Relaxed structures: TiRhAl2

In TiRhAl2, every Ti atom was replaced by Ni, Mo or Ta. Each began in the structure of TiRhAl2, and the atoms and the lattice relaxed within its symmetry.

TiRhAl2 (P4/mmm), relaxed in PW91 (VASP):
{"group": "P4/mmm", "cell": {"a": 3.919, "c": 3.907}, "sites": [["Al", "2e", 0, 0.5, 0.5], ["Rh", "1c", 0.5, 0.5, 0], ["Ti", "1a", 0, 0, 0]]}

TiRhAl2 (P4/mmm), relaxed in r2SCAN (our DFT code):
{"group": "P4/mmm", "cell": {"a": 3.887, "c": 3.897}, "sites": [["Al", "2e", 0, 0.5, 0.5], ["Rh", "1c", 0.5, 0.5, 0], ["Ti", "1a", 0, 0, 0]]}

TiRhAl2 (P4/mmm), relaxed in PBE (SIESTA):
{"group": "P4/mmm", "cell": {"a": 3.917, "c": 3.932}, "sites": [["Al", "2e", 0, 0.5, 0.5], ["Rh", "1c", 0.5, 0.5, 0], ["Ti", "1a", 0, 0, 0]]}

NiRhAl2 (P4/mmm), relaxed in r2SCAN (our DFT code):
{"group": "P4/mmm", "cell": {"a": 4.174, "c": 2.896}, "sites": [["Al", "2e", 0, 0.5, 0.5], ["Ni", "1a", 0, 0, 0], ["Rh", "1c", 0.5, 0.5, 0]]}

NiRhAl2 (P4/mmm), relaxed in PBE (SIESTA):
{"group": "P4/mmm", "cell": {"a": 4.21, "c": 2.938}, "sites": [["Al", "2e", 0, 0.5, 0.5], ["Ni", "1a", 0, 0, 0], ["Rh", "1c", 0.5, 0.5, 0]]}

MoRhAl2 (P4/mmm), unstable to distortion according to a learned potential, relaxed in PBEsol (our DFT code):
{"group": "P4/mmm", "cell": {"a": 4.416, "c": 2.876}, "sites": [["Al", "2e", 0, 0.5, 0.5], ["Mo", "1a", 0, 0, 0], ["Rh", "1c", 0.5, 0.5, 0]]}

MoRhAl2 (P4/mmm), unstable to distortion according to a learned potential, relaxed in r2SCAN (our DFT code):
{"group": "P4/mmm", "cell": {"a": 4.433, "c": 2.881}, "sites": [["Al", "2e", 0, 0.5, 0.5], ["Mo", "1a", 0, 0, 0], ["Rh", "1c", 0.5, 0.5, 0]]}

TaRhAl2 (P4/mmm), relaxed in PW91 (VASP):
{"group": "P4/mmm", "cell": {"a": 4.005, "c": 3.85}, "sites": [["Al", "2e", 0, 0.5, 0.5], ["Rh", "1c", 0.5, 0.5, 0], ["Ta", "1a", 0, 0, 0]]}

TaRhAl2 (P4/mmm), relaxed in r2SCAN (our DFT code):
{"group": "P4/mmm", "cell": {"a": 3.973, "c": 3.829}, "sites": [["Al", "2e", 0, 0.5, 0.5], ["Rh", "1c", 0.5, 0.5, 0], ["Ta", "1a", 0, 0, 0]]}

TaRhAl2 (P4/mmm), relaxed in PBE (SIESTA):
{"group": "P4/mmm", "cell": {"a": 3.999, "c": 3.869}, "sites": [["Al", "2e", 0, 0.5, 0.5], ["Rh", "1c", 0.5, 0.5, 0], ["Ta", "1a", 0, 0, 0]]}

NiRhAl2 (P4/mmm), held on the lattice of TiRhAl2, spin-polarized, relaxed in PBEsol (our DFT code):
{"group": "P4/mmm", "cell": {"a": 3.878, "c": 3.87}, "sites": [["Al", "2e", 0, 0.5, 0.5], ["Ni", "1a", 0, 0, 0], ["Rh", "1c", 0.5, 0.5, 0]]}

NiRhAl2 (P4/mmm), held on the lattice of TiRhAl2, spin-polarized, relaxed in r2SCAN (our DFT code):
{"group": "P4/mmm", "cell": {"a": 3.887, "c": 3.897}, "sites": [["Al", "2e", 0, 0.5, 0.5], ["Ni", "1a", 0, 0, 0], ["Rh", "1c", 0.5, 0.5, 0]]}

NiRhAl2 (P4/mmm), held on the lattice of TiRhAl2, spin-polarized, relaxed in PBE (SIESTA):
{"group": "P4/mmm", "cell": {"a": 3.917, "c": 3.932}, "sites": [["Al", "2e", 0, 0.5, 0.5], ["Ni", "1a", 0, 0, 0], ["Rh", "1c", 0.5, 0.5, 0]]}
